Relaxed structures: MoNi

Shear strain was applied to MoNi between [001] and [100]. The strain is the decrease of the right angle between them, in hundredths of a radian. Only the atoms relaxed in the strained cells.

MoNi (Pmma), +2.25% shear strain between [001] and [100], relaxed in r2SCAN (our DFT code):
{"group": "P2/m", "cell": {"a": 4.251, "b": 2.604, "c": 4.653, "beta": 91.29}, "sites": [["Mo", "2m", 0.2504, 0, 0.1737], ["Ni", "2n", 0.2489, 0.5, 0.6555]]}

MoNi (Pmma), +2.25% shear strain between [001] and [100], relaxed in PBEsol (our DFT code):
{"group": "P2/m", "cell": {"a": 4.234, "b": 2.595, "c": 4.622, "beta": 91.29}, "sites": [["Mo", "2m", 0.2506, 0, 0.1744], ["Ni", "2n", 0.2486, 0.5, 0.6573]]}

MoNi (Pmma), +2.25% shear strain between [001] and [100], relaxed in HSE06 (our DFT code):
{"group": "P2/m", "cell": {"a": 4.223, "b": 2.586, "c": 4.66, "beta": 91.29}, "sites": [["Mo", "2m", 0.2502, 0, 0.1716], ["Ni", "2n", 0.2494, 0.5, 0.6525]]}

MoNi (Pmma), +4.5% shear strain between [001] and [100], relaxed in r2SCAN (our DFT code):
{"group": "P2/m", "cell": {"a": 4.252, "b": 2.604, "c": 4.654, "beta": 92.58}, "sites": [["Mo", "2m", 0.2508, 0, 0.1742], ["Ni", "2n", 0.2477, 0.5, 0.6565]]}

MoNi (Pmma), +4.5% shear strain between [001] and [100], relaxed in PBEsol (our DFT code):
{"group": "P2/m", "cell": {"a": 4.235, "b": 2.595, "c": 4.623, "beta": 92.58}, "sites": [["Mo", "2m", 0.2511, 0, 0.175], ["Ni", "2n", 0.247, 0.5, 0.6583]]}

MoNi (Pmma), +4.5% shear strain between [001] and [100], relaxed in HSE06 (our DFT code):
{"group": "P2/m", "cell": {"a": 4.224, "b": 2.586, "c": 4.661, "beta": 92.58}, "sites": [["Mo", "2m", 0.2503, 0, 0.1721], ["Ni", "2n", 0.2487, 0.5, 0.6531]]}

MoNi (Pmma), +6.75% shear strain between [001] and [100], relaxed in r2SCAN (our DFT code):
{"group": "P2/m", "cell": {"a": 4.253, "b": 2.604, "c": 4.655, "beta": 93.87}, "sites": [["Mo", "2m", 0.2511, 0, 0.1752], ["Ni", "2n", 0.2461, 0.5, 0.6582]]}

MoNi (Pmma), +6.75% shear strain between [001] and [100], relaxed in PBEsol (our DFT code):
{"group": "P2/m", "cell": {"a": 4.236, "b": 2.595, "c": 4.624, "beta": 93.87}, "sites": [["Mo", "2m", 0.2517, 0, 0.176], ["Ni", "2n", 0.2449, 0.5, 0.6602]]}

MoNi (Pmma), +6.75% shear strain between [001] and [100], relaxed in optB88-vdW (VASP):
{"group": "P2/m", "cell": {"a": 4.28, "b": 2.627, "c": 4.678, "beta": 93.87}, "sites": [["Mo", "2m", 0.2512, 0, 0.1752], ["Ni", "2n", 0.2455, 0.5, 0.6596]]}

MoNi (Pmma), +6.75% shear strain between [001] and [100], relaxed in HSE06 (our DFT code):
{"group": "P2/m", "cell": {"a": 4.226, "b": 2.586, "c": 4.663, "beta": 93.87}, "sites": [["Mo", "2m", 0.25, 0, 0.1728], ["Ni", "2n", 0.248, 0.5, 0.6543]]}
